Crystal record: Zn2ZrO4 (C2/m)

Zn2ZrO4 was modelled from Zn2HfO4 (C2/m) by replacing Hf by Zr.

How was it computed?
r2SCAN: meta-GGA DFT (VASP), gave the structure
HSE06: hybrid DFT (VASP), at the r2SCAN geometry

Computing times, on virtual CPUs of a shared Intel Xeon server
Method | k-points | One run
r2SCAN (VASP) | 8×8×5 | 4.1 min on 6 CPUs
revTPSS (VASP) | 8×8×5 | 14 min on 2 CPUs
SCAN+rVV10 (VASP) | 8×8×5 | 14 min on 2 CPUs
DD-RSH-CAM (VASP) | 5×5×3 | 11 min on 16 CPUs
HSE06 (VASP) | 5×5×3 | 8.6 min on 16 CPUs
HSE06+BSE (VASP) | 8×8×5 | 24 min on 16 CPUs
One run is the wall time to compute the 7-atom cell from scratch, at fixed geometry with those k-points, plus any analysis of its bands, orbitals and charges, which differs between methods. One run of DD-RSH-CAM (VASP) leaves out the run for its permittivity. The time of a method with +BSE in its name includes its semilocal bands and screening, but not the run whose gap it borrows.

A mobility here is the drift mobility that phonons alone allow, with no impurities, defects or alloy disorder; a Hall mobility can be 0.6 to 2 times that. It is from the Boltzmann equation at the r2SCAN geometry, with bands fitted to a separate HSE06 run and spin–orbit coupling added. The phonons and couplings are PBEsol's, as the program for them takes no meta-GGA. The phonons are adjusted to match the speeds of sound and zone-centre vibrations of r2SCAN (VASP), and PBEsol's permittivity is lowered by a rule tuned to measured ones. In tests with r2SCAN the mobility was 0.7 to 1.2 times the highest measured one for the purest crystals (Si, Ge, GaAs and InP). Across 33 crystals this ratio was typically 1.3, as it was with PBEsol, and between 0.8 and 5 in four cases out of five. A change of under about 10% can be numerical.

What does the calculation predict?
Band gap (eV): r2SCAN gives 3.44, HSE06 gives 4.69
Formation energy (eV/atom): r2SCAN gives −2.502
Volume per atom (Å³): r2SCAN gives 12.98
Electron mobility at 300 K (mean over directions), in cm²/(V s): r2SCAN gives 130

In r2SCAN the gap is direct; the valence edge is mainly O p and Zn d; the conduction edge is mainly Zn s and O s. The hybrid DD-RSH-CAM in the program VASP disagrees on the band gap, giving 6.06 eV. Excitons were added by the Bethe-Salpeter equation (HSE06+BSE, in VASP), on r2SCAN bands moved rigidly to the gap of HSE06. The equation's k-mesh and limited bands can put its refractive index 5% off, or 10% near the absorption edge. HSE06's gap is often 1 to 3 eV too narrow in a wide-gap crystal, and about 1 eV in a thin film, which puts the excitons too low by as much, and an index up to 15% too high. In HSE06+BSE, the mean refractive index at 589 nm is 2.04.

What is known of its stability?
At 0 K, r2SCAN finds no imaginary vibration at the zone centre.

Where are the atoms?
data_Zn2ZrO4
_symmetry_space_group_name_H-M 'C2/m'
_symmetry_Int_Tables_number 12
_cell_length_a 11.093
_cell_length_b 3.281
_cell_length_c 5.221
_cell_angle_alpha 90
_cell_angle_beta 106.99
_cell_angle_gamma 90
loop_
_atom_site_label
_atom_site_fract_x
_atom_site_fract_y
_atom_site_fract_z
O1 0.1462 0 0.3655
O2 0.4172 0 0.1403
Zn1 0.3364 0 0.4134
Zr1 0 0 0